Crystal record: Cs4FeGe2O7 (P-1)

The starting structure is that of Cs4CuSi2O7 (P-1), with Cu replaced by Fe, and Si replaced by Ge.

VASP relaxed the atoms and the lattice in PBE+U, with PBE PAW potentials (O, Fe_pv, Ge_d, Cs_sv), a 520 eV cutoff, Gaussian smearing of 0.05 eV, U = 5.3 eV on Fe d and 4×4×4 k-points along the computed cell's own vectors. r2SCAN was run once at that geometry, with no U, from the same starting spins. The spins are collinear and spin–orbit coupling is left out, so no moment has an orbital part. An atom's moment is the part within a sphere round it, so the atoms' moments needn't add up to the cell's. In a test, such moments on V to Ni lay typically 0.2 to 0.4 μB from measured ordered moments. In a test, a search of spin orders like the one below ended with antiparallel spins for three in four known antiferromagnets, and with parallel ones for seven in eight ferromagnets.

Computing times, on virtual CPUs of a shared Intel Xeon server
Method | k-points | Work | Runs | Total CPU time
PBE+U (VASP) | 4×4×4 | 1 cell of 14 atoms, relaxed | 6 | 8.1 h
r2SCAN (VASP) | 4×4×4 | 1 cell of 14 atoms, fixed geometry | 1 | 74 min
A total includes any relaxation, mostly from another method's geometry, and further runs for band edges, spin states, other properties or references, whose cells and meshes can differ.

The PBE+U formation energy is against the pure elements, each relaxed by the same method but with no U on Fe. It includes the fitted corrections of Wang et al. (2021) that the Materials Project uses: −0.687 eV for each O and −2.256 eV for each Fe. In a test on known compounds, such values lay typically 0.05 eV per atom from measured enthalpies, and over 0.18 in one case of ten. It doesn't show whether the crystal is stable against other compounds.

The crystal is triclinic, P-1 (No. 2), with a = 6.772 Å, b = 7.719 Å, c = 7.791 Å, α = 114.8°, β = 99.9°, γ = 108.2°. These and the sites are of the conventional cell, and the computed one has 14 atoms.

Element | Site | Position | Spin moment in PBE+U (μB) | Spin moment in r2SCAN (μB)
O | 2i | 0.4828, 0.2517, 0.2437 | 0.04 | 0.08
O | 2i | 0.2034, 0.8559, 0.2359 | 0.00 | 0.00
O | 2i | 0.1921, 0.2788, 0.4387 | 0.04 | 0.08
O | 1a | 0, 0, 0 | 0.00 | 0.00
Fe | 1h | 1/2, 1/2, 1/2 | 3.73 | 3.64
Ge | 2i | 0.2193, 0.0809, 0.2263 | 0.00 | 0.00
Cs | 2i | 0.0643, 0.5451, 0.7788 | 0.00 | 0.00
Cs | 2i | 0.3203, 0.0806, 0.7195 | 0.00 | 0.00

Net spin moment of the 14-atom cell: PBE+U gives 4.00 μB, r2SCAN gives 4.00 μB
Formation energy: PBE+U gives −1.980 eV/atom
Volume: PBE+U gives 23.47 Å³ per atom

In PBE+U the state given has parallel spins, and a gap at the computed k-points. Its spins started with sizes of 5 μB on Fe. The crystal was first relaxed from a start with parallel spins, and two other patterns of signs were then tried at that geometry. The first state is the one given. The nearest other had antiparallel spins that cancel, and lay within 1 meV per atom of Fe of it, above or below. So small a difference leaves the true order open. The relaxation kept the symmetry of the atoms and their starting spins. Any distortions of under 0.02 Å were then averaged out.